RePC (Pmm2)

RePC was built from ReBC (Pmm2; itself made from RuB2 by substitution) by replacing B by P.

How was it computed?
Structure relaxed by PBE in the program VASP. Relaxed separately: the machine-learned potential PET-OMat-S.

Computing times, on virtual CPUs of a shared server
Method | k-points | One run
PBE (VASP) | 14×9×10 | 3.2 min on 1 CPU
LAK (VASP) | 14×9×10 | 5.1 min on 2 CPUs
PET-OMat-S | n/a | under 1 s on 1 CPU
One run is the wall time to compute the 6-atom cell from scratch, at fixed geometry with those k-points, plus any analysis of its bands, orbitals and charges, which differs between methods.

An atom moved by 1.0 Å as the cell relaxed, so its bonds may not be those that it was built with. The cell's proportions changed by 30% as it relaxed. A machine-learned potential finds that this structure, once disturbed, distorts and gains at least 44 meV per atom. The density of states is a broadened average over interpolated bands, and can be 20% or more from the value at the Fermi level itself. The formation energy's elemental references include diamond-cubic C and orthorhombic P.

What does the calculation predict?
Property | PBE | PET-OMat-S
Formation energy (eV/atom) | 0.691 | 0.692
Volume per atom (Å³) | 12.81 | 12.94
Density of states at E_F (states/eV per atom) | 0.33 | n/a

It has no band gap in PBE, and the states at the Fermi level are mainly Re d.

What is known of its stability?
At 0 K, PET-OMat-S finds it unstable against strain. In PBE it is unstable against its elements.

Where are the atoms?
The crystal is orthorhombic, Pmm2 (No. 25), with a = 2.826 Å, b = 4.925 Å, c = 5.522 Å. Its sites are P 2g (0, 0.209, 0.426); C 2h (1/2, 0.349, 0.583); Re 1a (0, 0, 0.048), 1d (1/2, 1/2, 0.934).